Relaxed structures: PbCl2

Hydrostatic pressure was applied to PbCl2. The atoms and the lattice relaxed at each pressure.

PbCl2 (Pnma), relaxed in r2SCAN (VASP):
{"group": "Pnma", "cell": {"a": 7.659, "b": 4.549, "c": 9.163}, "sites": [["Cl", "4c", 0.017, 0.25, 0.1584], ["Cl", "4c", 0.1419, 0.25, 0.5778], ["Pb", "4c", 0.2368, 0.25, 0.9094]]}

PbCl2 (Pnma), relaxed in LDA (ABINIT):
{"group": "Pnma", "cell": {"a": 7.402, "b": 4.414, "c": 8.901}, "sites": [["Cl", "4c", 0.0219, 0.25, 0.1633], ["Cl", "4c", 0.1417, 0.25, 0.5755], ["Pb", "4c", 0.2386, 0.25, 0.8989]]}

PbCl2 (Pnma), at 2 GPa, relaxed in r2SCAN (VASP):
{"group": "Pnma", "cell": {"a": 7.479, "b": 4.489, "c": 8.968}, "sites": [["Cl", "4c", 0.023, 0.25, 0.1643], ["Cl", "4c", 0.1426, 0.25, 0.5737], ["Pb", "4c", 0.239, 0.25, 0.8992]]}

PbCl2 (Pnma), at 2 GPa, relaxed in PBEsol (Quantum ESPRESSO):
{"group": "Pnma", "cell": {"a": 7.368, "b": 4.42, "c": 8.879}, "sites": [["Cl", "4c", 0.0241, 0.25, 0.1654], ["Cl", "4c", 0.1424, 0.25, 0.5736], ["Pb", "4c", 0.2389, 0.25, 0.8963]]}

PbCl2 (Pnma), at 2 GPa, relaxed in LDA (ABINIT):
{"group": "Pnma", "cell": {"a": 7.261, "b": 4.357, "c": 8.782}, "sites": [["Cl", "4c", 0.0274, 0.25, 0.1682], ["Cl", "4c", 0.1428, 0.25, 0.5716], ["Pb", "4c", 0.2401, 0.25, 0.8916]]}

PbCl2 (Pnma), at 4 GPa, relaxed in r2SCAN (VASP):
{"group": "Pnma", "cell": {"a": 7.343, "b": 4.435, "c": 8.862}, "sites": [["Cl", "4c", 0.0268, 0.25, 0.1683], ["Cl", "4c", 0.1435, 0.25, 0.5709], ["Pb", "4c", 0.2404, 0.25, 0.893]]}

PbCl2 (Pnma), at 4 GPa, relaxed in PBEsol (Quantum ESPRESSO):
{"group": "Pnma", "cell": {"a": 7.233, "b": 4.368, "c": 8.779}, "sites": [["Cl", "4c", 0.0286, 0.25, 0.1697], ["Cl", "4c", 0.1435, 0.25, 0.5704], ["Pb", "4c", 0.2402, 0.25, 0.8902]]}

PbCl2 (Pnma), at 4 GPa, relaxed in LDA (ABINIT):
{"group": "Pnma", "cell": {"a": 7.14, "b": 4.316, "c": 8.704}, "sites": [["Cl", "4c", 0.0308, 0.25, 0.1718], ["Cl", "4c", 0.144, 0.25, 0.5691], ["Pb", "4c", 0.2408, 0.25, 0.8872]]}

PbCl2 (Pnma), at 8 GPa, relaxed in r2SCAN (VASP):
{"group": "Pnma", "cell": {"a": 7.111, "b": 4.365, "c": 8.725}, "sites": [["Cl", "4c", 0.0317, 0.25, 0.1744], ["Cl", "4c", 0.1459, 0.25, 0.5674], ["Pb", "4c", 0.2409, 0.25, 0.8863]]}

PbCl2 (Pnma), at 8 GPa, relaxed in PBEsol (Quantum ESPRESSO):
{"group": "Pnma", "cell": {"a": 6.989, "b": 4.314, "c": 8.645}, "sites": [["Cl", "4c", 0.0338, 0.25, 0.1765], ["Cl", "4c", 0.1465, 0.25, 0.5666], ["Pb", "4c", 0.2399, 0.25, 0.8845]]}

PbCl2 (Pnma), at 8 GPa, relaxed in LDA (ABINIT):
{"group": "Pnma", "cell": {"a": 6.898, "b": 4.282, "c": 8.583}, "sites": [["Cl", "4c", 0.0353, 0.25, 0.1785], ["Cl", "4c", 0.1472, 0.25, 0.566], ["Pb", "4c", 0.2393, 0.25, 0.8835]]}
